K2Na4Ni2O5 (P42/mnm)

The starting structure is that of Rb2K4Co2O5 (P42/mnm), with Co replaced by Ni, Rb replaced by K, and K replaced by Na.

VASP relaxed the atoms and the lattice in PBE+U, with PBE PAW potentials (O, Na_pv, K_sv, Ni_pv), a 520 eV cutoff, Gaussian smearing of 0.05 eV, U = 6.2 eV on Ni d and 4×4×2 k-points along the computed cell's own vectors. r2SCAN was run once at that geometry, with no U, from the same starting spins. The spins are collinear and spin–orbit coupling is left out, so no moment has an orbital part. An atom's moment is the part within a sphere round it, so the atoms' moments needn't add up to the cell's. In a test, such moments on V to Ni lay typically 0.2 to 0.4 μB from measured ordered moments. In a test, a search of spin orders like the one below ended with antiparallel spins for three in four known antiferromagnets, and with parallel ones for seven in eight ferromagnets.

Computing times, on virtual CPUs of a shared server
Method | k-points | Work | Runs | Total CPU time
PBE+U (VASP) | 4×4×2 | 1 cell of 26 atoms, relaxed | 8 | 7.1 h
r2SCAN (VASP) | 4×4×2 | 1 cell of 26 atoms, fixed geometry | 1 | 1.8 h
A total includes any relaxation, mostly from another method's geometry, and further runs for band edges, spin states, other properties or references, whose cells and meshes can differ.

The PBE+U formation energy is against the pure elements, each relaxed by the same method but with no U on Ni. It includes the fitted corrections of Wang et al. (2021) that the Materials Project uses: −0.687 eV for each O and −2.541 eV for each Ni. In a test on known compounds, such values lay typically 0.05 eV per atom from measured enthalpies, and over 0.18 in one case of ten. It doesn't show whether the crystal is stable against other compounds.

Property | Method and value
Net spin moment of the 26-atom cell | PBE+U gives 0.00 μB, r2SCAN gives 0.00 μB
Formation energy | PBE+U gives −1.343 eV/atom
Volume | PBE+U gives 16.21 Å³ per atom

In PBE+U the state given has antiparallel spins that cancel, and a gap at the computed k-points. Its spins started with sizes of 3 μB on Ni. The crystal was first relaxed from a start with parallel spins, and two other patterns of signs were then tried at that geometry. The lower lay 69 meV per atom of Ni below the first state, so it was relaxed in its turn and is the one given. The first had parallel spins, with a net moment of 8.00 μB for this cell. An order that wasn't tried may lie lower. The relaxation kept the symmetry of the atoms and their starting spins. Any distortions of under 0.02 Å were then averaged out.

The crystal is tetragonal (P42/mnm). Its 26-atom cell in extended XYZ format, in Å:
26
Lattice="6.3282 0 0 0 6.3282 0 0 0 10.5225" pbc="T T T"
O 0 0 5.261
O 3.164 3.164 0
O 1.84 1.84 3.599
O 4.488 4.488 3.599
O 1.84 1.84 6.924
O 5.004 1.324 8.86
O 1.324 5.004 8.86
O 1.324 5.004 1.662
O 4.488 4.488 6.924
O 5.004 1.324 1.662
Na 0 3.164 2.631
Na 0 3.164 7.892
Na 3.164 3.164 8.189
Na 0 0 2.927
Na 0 0 7.595
Na 3.164 3.164 2.334
Na 3.164 0 2.631
Na 3.164 0 7.892
K 5.136 5.136 0
K 4.357 1.972 5.261
K 1.972 4.357 5.261
K 1.193 1.193 0
Ni 4.469 1.86 0
Ni 1.304 1.304 5.261
Ni 5.024 5.024 5.261
Ni 1.86 4.469 0

Spin moments in μB, in the same order of atoms:
PBE+U: 0.00 0.00 0.11 −0.11 0.11 0.11 −0.11 −0.11 −0.11 0.11 0.00 0.00 0.00 0.00 0.00 0.00 0.00 0.00 0.00 0.00 0.00 0.00 1.58 1.58 −1.58 −1.58
r2SCAN: 0.00 0.00 0.17 −0.17 0.17 0.17 −0.17 −0.17 −0.17 0.17 0.00 0.00 0.00 0.00 0.00 0.00 0.00 0.00 0.00 0.00 0.00 0.00 1.35 1.35 −1.35 −1.35